Relaxed structures: LiH

Shear strain was applied to LiH between [110] and [001]. The strain is the decrease of the right angle between them, in hundredths of a radian. Only the atoms relaxed in the strained cells.

LiH (Fm-3m), +1.8% shear strain between [110] and [001], relaxed in PBEsol (VASP):
{"group": "C2/m", "cell": {"a": 4.825, "b": 2.809, "c": 2.809, "beta": 124.58}, "sites": [["H", "2d", 0, 0.5, 0.5], ["Li", "2a", 0, 0, 0]]}

LiH (Fm-3m), +1.8% shear strain between [110] and [001], relaxed in PBE (CP2K):
{"group": "C2/m", "cell": {"a": 4.865, "b": 2.833, "c": 2.833, "beta": 124.58}, "sites": [["H", "2d", 0, 0.5, 0.5], ["Li", "2a", 0, 0, 0]]}

LiH (Fm-3m), +3.6% shear strain between [110] and [001], relaxed in PBEsol (VASP):
{"group": "C2/m", "cell": {"a": 4.783, "b": 2.809, "c": 2.81, "beta": 123.88}, "sites": [["H", "2d", 0, 0.5, 0.5], ["Li", "2a", 0, 0, 0]]}

LiH (Fm-3m), +3.6% shear strain between [110] and [001], relaxed in PBE (CP2K):
{"group": "C2/m", "cell": {"a": 4.824, "b": 2.833, "c": 2.834, "beta": 123.88}, "sites": [["H", "2d", 0, 0.5, 0.5], ["Li", "2a", 0, 0, 0]]}

LiH (Fm-3m), +5.4% shear strain between [110] and [001], relaxed in PBEsol (VASP):
{"group": "C2/m", "cell": {"a": 4.742, "b": 2.809, "c": 2.81, "beta": 123.19}, "sites": [["H", "2d", 0, 0.5, 0.5], ["Li", "2a", 0, 0, 0]]}

LiH (Fm-3m), +5.4% shear strain between [110] and [001], relaxed in PBE (ABINIT):
{"group": "C2/m", "cell": {"a": 4.788, "b": 2.837, "c": 2.838, "beta": 123.19}, "sites": [["H", "2d", 0, 0.5, 0.5], ["Li", "2a", 0, 0, 0]]}
